Computed properties of InB3NP3 (Pm)

This crystal was derived from GaB3NP3 (Pm; itself made from BP by substitution) by replacing Ga by In.

How was it computed?
Structure relaxed by r2SCAN in the program VASP. Relaxed separately: PBEsol (VASP).

Computing times, on virtual CPUs of a shared Intel Xeon server
Method | k-points | One run
r2SCAN (VASP) | 7×12×7 | 4.6 min on 2 CPUs
PBEsol (VASP) | 7×12×7 | 3.1 min on 1 CPU
revTPSS (VASP) | 7×12×7 | 5.1 min on 2 CPUs
HSE06 (VASP) | 6×12×6 | 21 min on 16 CPUs
HSE12 (VASP) | 6×12×6 | 23 min on 16 CPUs
One run is the wall time to compute the 8-atom cell from scratch, at fixed geometry with those k-points, plus any analysis of its bands, orbitals and charges, which differs between methods. HSE06 (VASP) takes its exact exchange from every second k-point along each axis. HSE12 (VASP) takes its exact exchange from every second k-point along each axis.

An atom moved by 1.5 Å as the cell relaxed, so its bonds may not be those that it was built with. The cell's proportions changed by 77% as it relaxed. A machine-learned potential finds that this structure, once disturbed, distorts and gains at least 67 meV per atom. The formation energy's elemental references include orthorhombic P. Optical values are for the mean permittivity over polarisations, from direct transitions, broadened by 0.1 eV or more, and lack excitons, local fields and phonons. They have a k-mesh of their own (12×20×12), which can leave them a few per cent off. Free electrons have Gaussian fillings of 0.2 eV here, and an assumed damping of 0.1 eV. In tests on known metals, the reflectance of orange or red light was typically 5 points off, but up to 30 in coloured ones such as copper and gold. In tests on known crystals, the index and extinction at 193 nm were typically 0.1 off, and at times 0.6. A review of the runs doubts the reflectance at 589 nm and refractive index at 589 nm from r2SCAN (VASP) and PBEsol (VASP), as the result may have an error that comes from the set-up or the analysis.

Where are the atoms?
The crystal is monoclinic (Pm). Its primitive cell in extended XYZ format, in Å:
8
Lattice="5.5392 0 1.4008 0 2.6693 0 1.4986 0 7.6494" pbc="T T T"
B 1.082 1.335 2.734
B 3.546 1.335 6.858
B 1.034 0 4.92
N 0.998 0 3.407
P 0.888 1.335 0.811
P 5.482 1.335 7.333
P 2.991 0 5.482
In 3.823 0 2.555

What does the calculation predict?
Property | Method and value
Formation energy (eV/atom) | r2SCAN gives −0.022, PBEsol gives −0.037
Volume per atom (Å³) | r2SCAN gives 13.44, PBEsol gives 13.14
Reflectance at 589 nm (%) | r2SCAN gives 32.2, PBEsol gives 36.2
Refractive index at 589 nm | r2SCAN gives 2.70, PBEsol gives 2.93
Extinction coefficient at 193 nm | r2SCAN gives 2.08, PBEsol gives 2.29

It has no band gap in r2SCAN, and the states at the Fermi level are mainly P p and B p. It has none in HSE06 or HSE12 either. The machine-learned potential MACE-MPA-0 has no result, as it relaxes the crystal to another structure.